Relaxed structures: Pb2HfTiO6

In Pb2HfTiO6 at 5 GPa, every Ti atom was replaced by Zr or Nb. Each began in the structure of Pb2HfTiO6, and the atoms and the lattice relaxed at 5 GPa within its symmetry.

Pb2HfTiO6 (I4mm), at 5 GPa, relaxed in optB88-vdW (CP2K):
{"group": "I4mm", "cell": {"a": 5.683, "c": 8.11}, "sites": [["Hf", "2a", 0, 0, 0.277], ["O", "2a", 0, 0, 0.0329], ["O", "2a", 0, 0, 0.5446], ["O", "8c", 0.2444, 0.2444, 0.7966], ["Pb", "4b", 0, 0.5, 0.0131], ["Ti", "2a", 0, 0, 0.7771]]}

Pb2HfZrO6 (I4mm), at 5 GPa, relaxed in r2SCAN (our DFT code):
{"group": "I4mm", "cell": {"a": 5.78, "c": 8.379}, "sites": [["Hf", "2a", 0, 0, 0.2738], ["O", "2a", 0, 0, 0.0391], ["O", "2a", 0, 0, 0.5375], ["O", "8c", 0.249, 0.249, 0.3092], ["Pb", "4b", 0, 0.5, 0.4918], ["Zr", "2a", 0, 0, 0.7732]]}

Pb2HfZrO6 (I4mm), at 5 GPa, relaxed in PBEsol (our DFT code):
{"group": "I4mm", "cell": {"a": 5.753, "c": 8.349}, "sites": [["Hf", "2a", 0, 0, 0.2733], ["O", "2a", 0, 0, 0.0379], ["O", "2a", 0, 0, 0.5367], ["O", "8c", 0.2492, 0.2492, 0.3093], ["Pb", "4b", 0, 0.5, 0.493], ["Zr", "2a", 0, 0, 0.7728]]}

Pb2HfZrO6 (I4mm), at 5 GPa, relaxed in optB88-vdW (CP2K):
{"group": "I4mm", "cell": {"a": 5.833, "c": 8.366}, "sites": [["Hf", "2a", 0, 0, 0.2767], ["O", "2a", 0, 0, 0.0397], ["O", "2a", 0, 0, 0.5358], ["O", "8c", 0.2481, 0.2481, 0.3035], ["Pb", "4b", 0, 0.5, 0.001], ["Zr", "2a", 0, 0, 0.7758]]}

Pb2HfNbO6 (I4mm), at 5 GPa, relaxed in r2SCAN (our DFT code):
{"group": "I4mm", "cell": {"a": 5.759, "c": 8.127}, "sites": [["Hf", "2a", 0, 0, 0.2821], ["Nb", "2a", 0, 0, 0.7831], ["O", "2a", 0, 0, 0.0338], ["O", "2a", 0, 0, 0.5422], ["O", "8c", 0.2467, 0.2467, 0.7976], ["Pb", "4b", 0, 0.5, 0.0062]]}

Pb2HfNbO6 (I4mm), at 5 GPa, relaxed in PBEsol (our DFT code):
{"group": "I4mm", "cell": {"a": 5.728, "c": 8.093}, "sites": [["Hf", "2a", 0, 0, 0.2832], ["Nb", "2a", 0, 0, 0.7839], ["O", "2a", 0, 0, 0.0326], ["O", "2a", 0, 0, 0.541], ["O", "8c", 0.2462, 0.2462, 0.7933], ["Pb", "4b", 0, 0.5, 0.0151]]}
